Relaxed structures: BaTiP2S8

In BaTiP2S8, one P atom in 6 was replaced by Si, Ge or As. All runs used one cell of 36 atoms, in which the atoms and the lattice relaxed.

BaTiP2S8 (P-3), relaxed in PBEsol (our DFT code):
{"group": "P-3", "cell": {"a": 5.885, "c": 8.433}, "sites": [["Ba", "1a", 0, 0, 0], ["P", "2d", "1/3", "2/3", 0.2627], ["S", "2d", "1/3", "2/3", 0.0258], ["S", "6g", 0.0065, 0.6712, 0.667], ["Ti", "1b", 0, 0, 0.5]]}

BaTiP2S8 (P-3), relaxed in vdW-DF3-opt2 (Quantum ESPRESSO):
{"group": "P-3", "cell": {"a": 5.919, "c": 8.469}, "sites": [["Ba", "1a", 0, 0, 0], ["P", "2d", "1/3", "2/3", 0.2623], ["S", "2d", "1/3", "2/3", 0.0251], ["S", "6g", 0.0079, 0.6711, 0.6672], ["Ti", "1b", 0, 0, 0.5]]}

BaTiP2S8 (P-3), relaxed in r2SCAN+SOC (our DFT code):
{"group": "P-3", "cell": {"a": 5.966, "c": 8.644}, "sites": [["Ba", "1a", 0, 0, 0], ["P", "2d", "1/3", "2/3", 0.7346], ["S", "2d", "1/3", "2/3", 0.9651], ["S", "6g", 0.0023, 0.6719, 0.6665], ["Ti", "1b", 0, 0, 0.5]]}

BaTiP2S8 (P-3), relaxed in r2SCANh+SOC (our DFT code):
{"group": "P-3", "cell": {"a": 5.95, "c": 8.65}, "sites": [["Ba", "1a", 0, 0, 0], ["P", "2d", "1/3", "2/3", 0.2661], ["S", "2d", "1/3", "2/3", 0.0364], ["S", "6g", 0.0022, 0.3303, 0.3338], ["Ti", "1b", 0, 0, 0.5]]}

Si substituting for P in BaTiP2S8 (P-3), 1 in 6, relaxed in r2SCAN (our DFT code):
{"group": "R3", "cell": {"a": 10.357, "c": 25.863}, "sites": [["Ba", "9b", 0.0021, 0.6682, 0.9998], ["P", "3a", 0, 0, 0.089], ["P", "3a", 0, 0, 0.7555], ["P", "9b", 0.0007, 0.3334, 0.9112], ["S", "3a", 0, 0, 0.0116], ["S", "3a", 0, 0, 0.3413], ["S", "3a", 0, 0, 0.678], ["S", "9b", 0.0002, 0.3363, 0.989], ["S", "9b", 0.1058, 0.555, 0.5562], ["S", "9b", 0.1062, 0.5546, 0.2228], ["S", "9b", 0.1075, 0.557, 0.89], ["S", "9b", 0.2156, 0.7768, 0.1115], ["S", "9b", 0.2192, 0.7744, 0.4441], ["S", "9b", 0.2204, 0.445, 0.7784], ["Si", "3a", 0, 0, 0.4215], ["Ti", "9b", 0.0008, 0.6621, 0.8313]]}

Si substituting for P in BaTiP2S8 (P-3), 1 in 6, relaxed in PBEsol (our DFT code):
{"group": "R3", "cell": {"a": 10.208, "c": 25.252}, "sites": [["Ba", "9b", 0.0004, 0.6655, 0], ["P", "3a", 0, 0, 0.088], ["P", "3a", 0, 0, 0.4215], ["P", "9b", 0.0015, 0.3342, 0.2454], ["S", "3a", 0, 0, 0.0085], ["S", "3a", 0, 0, 0.3421], ["S", "3a", 0, 0, 0.6713], ["S", "9b", 0.0021, 0.3381, 0.3253], ["S", "9b", 0.1056, 0.8851, 0.5567], ["S", "9b", 0.1076, 0.8852, 0.223], ["S", "9b", 0.1087, 0.8863, 0.8899], ["S", "9b", 0.2153, 0.4413, 0.1117], ["S", "9b", 0.2171, 0.4352, 0.4443], ["S", "9b", 0.2193, 0.441, 0.7774], ["Si", "3a", 0, 0, 0.7537], ["Ti", "9b", 0.0003, 0.6627, 0.1646]]}

Si substituting for P in BaTiP2S8 (P-3), 1 in 6, relaxed in vdW-DF3-opt2 (Quantum ESPRESSO):
{"group": "R3", "cell": {"a": 10.267, "c": 25.367}, "sites": [["Ba", "9b", 0.0006, 0.6682, 0.6667], ["P", "3a", 0, 0, 0.4213], ["P", "3a", 0, 0, 0.7546], ["P", "9b", 0.0015, 0.334, 0.5788], ["S", "3a", 0, 0, 0.0048], ["S", "3a", 0, 0, 0.3417], ["S", "3a", 0, 0, 0.6751], ["S", "9b", 0.0022, 0.3379, 0.6588], ["S", "9b", 0.1052, 0.8862, 0.8899], ["S", "9b", 0.1072, 0.8863, 0.5563], ["S", "9b", 0.1084, 0.8875, 0.2232], ["S", "9b", 0.2151, 0.4407, 0.4447], ["S", "9b", 0.2166, 0.4353, 0.7778], ["S", "9b", 0.2186, 0.4406, 0.1107], ["Si", "3a", 0, 0, 0.0872], ["Ti", "9b", 0.0001, 0.6623, 0.4981]]}

Si substituting for P in BaTiP2S8 (P-3), 1 in 6, relaxed in r2SCAN+SOC (our DFT code):
{"group": "R3", "cell": {"a": 10.357, "c": 25.863}, "sites": [["Ba", "9b", 0.0022, 0.6681, 0.9999], ["P", "3a", 0, 0, 0.089], ["P", "3a", 0, 0, 0.7555], ["P", "9b", 0.0006, 0.3334, 0.9112], ["S", "3a", 0, 0, 0.0117], ["S", "3a", 0, 0, 0.3412], ["S", "3a", 0, 0, 0.678], ["S", "9b", 0.0002, 0.3362, 0.989], ["S", "9b", 0.1059, 0.555, 0.5562], ["S", "9b", 0.1062, 0.5547, 0.2228], ["S", "9b", 0.1074, 0.5569, 0.8899], ["S", "9b", 0.2155, 0.7767, 0.1114], ["S", "9b", 0.2192, 0.7745, 0.4441], ["S", "9b", 0.2203, 0.445, 0.7786], ["Si", "3a", 0, 0, 0.4214], ["Ti", "9b", 0.0007, 0.6621, 0.8313]]}

Si substituting for P in BaTiP2S8 (P-3), 1 in 6, relaxed in HSE06 (our DFT code):
{"group": "R3", "cell": {"a": 10.333, "c": 26.005}, "sites": [["Ba", "9b", 0.0017, 0.6678, 0.0003], ["P", "3a", 0, 0, 0.2431], ["P", "3a", 0, 0, 0.5771], ["P", "9b", 0.0004, 0.3327, 0.0899], ["S", "3a", 0, 0, 0.3199], ["S", "3a", 0, 0, 0.654], ["S", "3a", 0, 0, 0.9905], ["S", "9b", 0.0054, 0.3357, 0.6793], ["S", "9b", 0.1048, 0.5575, 0.5548], ["S", "9b", 0.1071, 0.8845, 0.556], ["S", "9b", 0.1084, 0.2219, 0.2208], ["S", "9b", 0.2155, 0.7757, 0.7771], ["S", "9b", 0.2161, 0.7783, 0.4436], ["S", "9b", 0.2161, 0.7779, 0.1108], ["Si", "3a", 0, 0, 0.9107], ["Ti", "9b", 0.0049, 0.6704, 0.8356]]}

Ge substituting for P in BaTiP2S8 (P-3), 1 in 6, relaxed in r2SCAN (our DFT code):
{"group": "R3", "cell": {"a": 10.382, "c": 25.876}, "sites": [["Ba", "9b", 0.0015, 0.6679, 0.0003], ["Ge", "3a", 0, 0, 0.9118], ["P", "3a", 0, 0, 0.2439], ["P", "3a", 0, 0, 0.5779], ["P", "9b", 0.001, 0.3336, 0.7554], ["S", "3a", 0, 0, 0.3212], ["S", "3a", 0, 0, 0.6554], ["S", "3a", 0, 0, 0.9953], ["S", "9b", 0.0019, 0.3372, 0.3443], ["S", "9b", 0.0951, 0.5512, 0.5557], ["S", "9b", 0.1068, 0.8856, 0.5559], ["S", "9b", 0.1075, 0.2208, 0.2207], ["S", "9b", 0.2156, 0.7756, 0.776], ["S", "9b", 0.2183, 0.78, 0.1103], ["S", "9b", 0.219, 0.779, 0.4445], ["Ti", "9b", 0.0046, 0.6698, 0.835]]}

Ge substituting for P in BaTiP2S8 (P-3), 1 in 6, relaxed in PBEsol (our DFT code):
{"group": "R3", "cell": {"a": 10.228, "c": 25.27}, "sites": [["Ba", "9b", 0, 0.6682, 0.3332], ["Ge", "3a", 0, 0, 0.754], ["P", "3a", 0, 0, 0.0879], ["P", "3a", 0, 0, 0.4216], ["P", "9b", 0.0009, 0.332, 0.5788], ["S", "3a", 0, 0, 0.0085], ["S", "3a", 0, 0, 0.3422], ["S", "3a", 0, 0, 0.6681], ["S", "9b", 0.0009, 0.3376, 0.3253], ["S", "9b", 0.1043, 0.8831, 0.5575], ["S", "9b", 0.1089, 0.8872, 0.8894], ["S", "9b", 0.1098, 0.8865, 0.223], ["S", "9b", 0.2111, 0.424, 0.4439], ["S", "9b", 0.2152, 0.4422, 0.1122], ["S", "9b", 0.2198, 0.4416, 0.7776], ["Ti", "9b", 0.0004, 0.6641, 0.165]]}

Ge substituting for P in BaTiP2S8 (P-3), 1 in 6, relaxed in vdW-DF3-opt2 (Quantum ESPRESSO):
{"group": "R3", "cell": {"a": 10.288, "c": 25.388}, "sites": [["Ba", "9b", 0.0022, 0.6673, 0.6667], ["Ge", "3a", 0, 0, 0.4208], ["P", "3a", 0, 0, 0.0881], ["P", "3a", 0, 0, 0.7545], ["P", "9b", 0.0005, 0.3319, 0.2455], ["S", "3a", 0, 0, 0.0086], ["S", "3a", 0, 0, 0.3349], ["S", "3a", 0, 0, 0.6749], ["S", "9b", 0.001, 0.3377, 0.9922], ["S", "9b", 0.104, 0.8844, 0.224], ["S", "9b", 0.1088, 0.8885, 0.556], ["S", "9b", 0.1092, 0.8876, 0.8897], ["S", "9b", 0.2105, 0.4242, 0.1109], ["S", "9b", 0.2149, 0.4415, 0.7786], ["S", "9b", 0.2194, 0.4412, 0.4441], ["Ti", "9b", 0.0005, 0.6638, 0.8318]]}

Ge substituting for P in BaTiP2S8 (P-3), 1 in 6, relaxed in r2SCAN+SOC (our DFT code):
{"group": "R3", "cell": {"a": 10.381, "c": 25.877}, "sites": [["Ba", "9b", 0.0002, 0.6654, 0.6664], ["Ge", "3a", 0, 0, 0.4216], ["P", "3a", 0, 0, 0.0894], ["P", "3a", 0, 0, 0.7555], ["P", "9b", 0.0002, 0.3343, 0.9113], ["S", "3a", 0, 0, 0.0121], ["S", "3a", 0, 0, 0.338], ["S", "3a", 0, 0, 0.678], ["S", "9b", 0.0039, 0.3352, 0.3223], ["S", "9b", 0.1049, 0.5532, 0.5563], ["S", "9b", 0.1067, 0.5578, 0.8907], ["S", "9b", 0.1067, 0.5544, 0.2222], ["S", "9b", 0.2105, 0.7821, 0.1109], ["S", "9b", 0.219, 0.7736, 0.4442], ["S", "9b", 0.22, 0.4458, 0.7792], ["Ti", "9b", 0.0015, 0.6636, 0.8317]]}

Ge substituting for P in BaTiP2S8 (P-3), 1 in 6, relaxed in HSE06 (our DFT code):
{"group": "R3", "cell": {"a": 10.355, "c": 26.018}, "sites": [["Ba", "9b", 0.0001, 0.6677, 0.3329], ["Ge", "3a", 0, 0, 0.7558], ["P", "3a", 0, 0, 0.0895], ["P", "3a", 0, 0, 0.424], ["P", "9b", 0.0006, 0.3349, 0.2436], ["S", "3a", 0, 0, 0.0126], ["S", "3a", 0, 0, 0.3472], ["S", "3a", 0, 0, 0.6727], ["S", "9b", 0, 0.337, 0.3208], ["S", "9b", 0.1039, 0.5537, 0.8894], ["S", "9b", 0.1052, 0.5545, 0.5556], ["S", "9b", 0.1056, 0.5586, 0.2238], ["S", "9b", 0.209, 0.7813, 0.4445], ["S", "9b", 0.2178, 0.7729, 0.7775], ["S", "9b", 0.2194, 0.4455, 0.1132], ["Ti", "9b", 0.0019, 0.6642, 0.1648]]}

As substituting for P in BaTiP2S8 (P-3), 1 in 6, relaxed in r2SCAN (our DFT code):
{"group": "R3", "cell": {"a": 10.368, "c": 25.991}, "sites": [["As", "3a", 0, 0, 0.2446], ["Ba", "9b", 0.0002, 0.6667, 0.0003], ["P", "3a", 0, 0, 0.5778], ["P", "3a", 0, 0, 0.9112], ["P", "9b", 0.0007, 0.3322, 0.0885], ["S", "3a", 0, 0, 0.3261], ["S", "3a", 0, 0, 0.6544], ["S", "3a", 0, 0, 0.9878], ["S", "9b", 0.0035, 0.3343, 0.6786], ["S", "9b", 0.0956, 0.5516, 0.8895], ["S", "9b", 0.1072, 0.8856, 0.8884], ["S", "9b", 0.1093, 0.8881, 0.5547], ["S", "9b", 0.2178, 0.7767, 0.1099], ["S", "9b", 0.2198, 0.441, 0.4446], ["S", "9b", 0.2201, 0.7775, 0.7788], ["Ti", "9b", 0.0022, 0.6684, 0.4995]]}

As substituting for P in BaTiP2S8 (P-3), 1 in 6, relaxed in PBEsol (our DFT code):
{"group": "R3", "cell": {"a": 10.226, "c": 25.362}, "sites": [["As", "3a", 0, 0, 0.4215], ["Ba", "9b", 0.0004, 0.667, 0.9999], ["P", "3a", 0, 0, 0.0875], ["P", "3a", 0, 0, 0.7547], ["P", "9b", 0.0022, 0.3343, 0.2457], ["S", "3a", 0, 0, 0.0087], ["S", "3a", 0, 0, 0.3377], ["S", "3a", 0, 0, 0.676], ["S", "9b", 0.0012, 0.3367, 0.3244], ["S", "9b", 0.1058, 0.886, 0.2238], ["S", "9b", 0.1073, 0.8888, 0.5547], ["S", "9b", 0.1097, 0.2205, 0.8886], ["S", "9b", 0.2118, 0.4241, 0.1104], ["S", "9b", 0.2195, 0.4421, 0.7781], ["S", "9b", 0.2207, 0.4417, 0.445], ["Ti", "9b", 0.0005, 0.6654, 0.5007]]}

As substituting for P in BaTiP2S8 (P-3), 1 in 6, relaxed in vdW-DF3-opt2 (Quantum ESPRESSO):
{"group": "R3", "cell": {"a": 10.288, "c": 25.468}, "sites": [["As", "3a", 0, 0, 0.2451], ["Ba", "9b", 0.0003, 0.6668, 0.3335], ["P", "3a", 0, 0, 0.5792], ["P", "3a", 0, 0, 0.9124], ["P", "9b", 0.0007, 0.3353, 0.7542], ["S", "3a", 0, 0, 0.3295], ["S", "3a", 0, 0, 0.6581], ["S", "3a", 0, 0, 0.9912], ["S", "9b", 0.0032, 0.3345, 0.6753], ["S", "9b", 0.0894, 0.5434, 0.8893], ["S", "9b", 0.108, 0.5535, 0.5553], ["S", "9b", 0.1083, 0.5516, 0.2219], ["S", "9b", 0.2178, 0.1106, 0.112], ["S", "9b", 0.2188, 0.1133, 0.4429], ["S", "9b", 0.2195, 0.1094, 0.7778], ["Ti", "9b", 0.0018, 0.6681, 0.4994]]}

As substituting for P in BaTiP2S8 (P-3), 1 in 6, relaxed in r2SCAN+SOC (our DFT code):
{"group": "R3", "cell": {"a": 10.369, "c": 25.99}, "sites": [["As", "3a", 0, 0, 0.4221], ["Ba", "9b", 0.0002, 0.6667, 0.9997], ["P", "3a", 0, 0, 0.0889], ["P", "3a", 0, 0, 0.7555], ["P", "9b", 0.0019, 0.3345, 0.2448], ["S", "3a", 0, 0, 0.0122], ["S", "3a", 0, 0, 0.3406], ["S", "3a", 0, 0, 0.6789], ["S", "9b", 0.001, 0.3368, 0.3215], ["S", "9b", 0.1077, 0.553, 0.5554], ["S", "9b", 0.1078, 0.5566, 0.89], ["S", "9b", 0.1093, 0.556, 0.2212], ["S", "9b", 0.2107, 0.7817, 0.1105], ["S", "9b", 0.219, 0.7739, 0.445], ["S", "9b", 0.2213, 0.112, 0.112], ["Ti", "9b", 0.0005, 0.665, 0.5005]]}

As substituting for P in BaTiP2S8 (P-3), 1 in 6, relaxed in r2SCANh+SOC (our DFT code):
{"group": "R3", "cell": {"a": 10.34, "c": 26.007}, "sites": [["As", "3a", 0, 0, 0.0889], ["Ba", "9b", 0, 0.6668, 0.9997], ["P", "3a", 0, 0, 0.4224], ["P", "3a", 0, 0, 0.7558], ["P", "9b", 0.0019, 0.3346, 0.9112], ["S", "3a", 0, 0, 0.0078], ["S", "3a", 0, 0, 0.346], ["S", "3a", 0, 0, 0.6794], ["S", "9b", 0.0008, 0.3367, 0.9876], ["S", "9b", 0.1078, 0.5532, 0.2219], ["S", "9b", 0.1078, 0.5566, 0.5566], ["S", "9b", 0.1093, 0.556, 0.8878], ["S", "9b", 0.2111, 0.7816, 0.7773], ["S", "9b", 0.219, 0.7739, 0.1117], ["S", "9b", 0.2214, 0.1119, 0.7788], ["Ti", "9b", 0.0005, 0.6649, 0.1672]]}

As substituting for P in BaTiP2S8 (P-3), 1 in 6, relaxed in HSE06 (our DFT code):
{"group": "R3", "cell": {"a": 10.335, "c": 26.241}, "sites": [["As", "3a", 0, 0, 0.5769], ["Ba", "9b", 0.0008, 0.667, 0.3337], ["P", "3a", 0, 0, 0.2431], ["P", "3a", 0, 0, 0.9097], ["P", "9b", 0.0006, 0.3318, 0.4231], ["S", "3a", 0, 0, 0.3189], ["S", "3a", 0, 0, 0.6575], ["S", "3a", 0, 0, 0.9855], ["S", "9b", 0.004, 0.3341, 0.014], ["S", "9b", 0.0955, 0.553, 0.2227], ["S", "9b", 0.1068, 0.8847, 0.2212], ["S", "9b", 0.1091, 0.8874, 0.8873], ["S", "9b", 0.2166, 0.7763, 0.4436], ["S", "9b", 0.219, 0.7767, 0.1127], ["S", "9b", 0.2202, 0.4405, 0.7784], ["Ti", "9b", 0.0026, 0.6686, 0.8328]]}
